Sn4Hf3GeN8 (Pm)

This crystal was modelled from SnGeN2 (Ima2) by replacing 75% of the Ge by Hf in an ordered pattern.

We optimised the atoms and lattice with plane-wave LDA in VASP, keeping the symmetry. We then ran the hybrid HSE06@PBE (GPAW) on the result. For comparison we relaxed it with the machine-learned potential PET-OMat-S.

Computing times, on virtual CPUs of a shared server
Method | k-points | One run
LDA (VASP) | 5×5×3 | not given
mBJ (VASP) | 5×5×3 | not given
HSE06@PBE (GPAW) | 3×3×2 | 3.5 min on 8 CPUs
PET-OMat-S | n/a | under 1 s on 1 CPU
One run is the wall time to compute the 16-atom cell from scratch, at fixed geometry with those k-points, plus any analysis of its bands, orbitals and charges, which differs between methods.

The HSE06@PBE k-mesh misses a band edge, which was reached by a step of 0.08 eV along the LDA bands.

The crystal is monoclinic (Pm). Its primitive cell in fractional coordinates:
a, b, c = 5.34, 5.838, 7.943 Å; α, β, γ = 90°, 89.47°, 90°
N 0.8796 0.75 0.851
N 0.3694 0.25 0.379
N 0.4203 0.75 0.62
N 0.8712 0.25 0.1373
N 0.417 0.501 0.9968
N 0.9187 0.9878 0.5089
N 0.417 0.999 0.9968
N 0.9187 0.5122 0.5089
Hf 0.2595 0.75 0.852
Hf 0.7477 0.25 0.3781
Hf 0.2505 0.25 0.1371
Ge 0.7617 0.75 0.6314
Sn 0.204 0.75 0.3895
Sn 0.6919 0.25 0.8888
Sn 0.6928 0.75 0.1014
Sn 0.1797 0.25 0.6231

At 0 K, PET-OMat-S finds no imaginary vibration in a supercell of 64 atoms.

Method | Band gap (eV) | Formation energy (eV/atom) | Volume per atom (Å³) | Bulk modulus (GPa)
LDA | 1.26 | −0.807 | 15.48 | n/a
HSE06@PBE | 1.82 | n/a | n/a | n/a
PET-OMat-S | n/a | −0.579 | 16.62 | 79

In LDA the gap is indirect; the valence edge is mainly N p and Sn s; the conduction edge is mainly Hf d and Sn p.